Relaxed structures: MnNi3

In MnNi3, one Mn atom in 8 was replaced by Pd or W. All runs used one cell of 32 atoms, in which the atoms and the lattice relaxed.

Pd substituting for Mn in MnNi3 (Pm-3m), 1 in 8, spin-polarized, relaxed in PBEsol:
{"group": "Pm-3m", "cell": {"a": 7.03}, "sites": [["Mn", "1b", 0.5, 0.5, 0.5], ["Mn", "3c", 0, 0.5, 0.5], ["Mn", "3d", 0, 0, 0.5], ["Ni", "12i", 0, 0.2533, 0.2533], ["Ni", "12j", 0.2508, 0.2508, 0.5], ["Pd", "1a", 0, 0, 0]]}

Pd substituting for Mn in MnNi3 (Pm-3m), 1 in 8, spin-polarized, relaxed in r2SCAN (doubtful):
{"group": "Pm-3m", "cell": {"a": 7.117}, "sites": [["Mn", "1b", 0.5, 0.5, 0.5], ["Mn", "3c", 0, 0.5, 0.5], ["Mn", "3d", 0, 0, 0.5], ["Ni", "12i", 0, 0.2509, 0.2509], ["Ni", "12j", 0.2504, 0.2504, 0.5], ["Pd", "1a", 0, 0, 0]]}

W substituting for Mn in MnNi3 (Pm-3m), 1 in 8, spin-polarized, relaxed in PBEsol:
{"group": "Pm-3m", "cell": {"a": 7.035}, "sites": [["Mn", "1b", 0.5, 0.5, 0.5], ["Mn", "3c", 0, 0.5, 0.5], ["Mn", "3d", 0, 0, 0.5], ["Ni", "12i", 0, 0.2504, 0.2504], ["Ni", "12j", 0.2502, 0.2502, 0.5], ["W", "1a", 0, 0, 0]]}

W substituting for Mn in MnNi3 (Pm-3m), 1 in 8, spin-polarized, relaxed in r2SCAN (doubtful):
{"group": "Pm-3m", "cell": {"a": 7.112}, "sites": [["Mn", "1b", 0.5, 0.5, 0.5], ["Mn", "3c", 0, 0.5, 0.5], ["Mn", "3d", 0, 0, 0.5], ["Ni", "12i", 0, 0.2497, 0.2497], ["Ni", "12j", 0.2502, 0.2502, 0.5], ["W", "1a", 0, 0, 0]]}
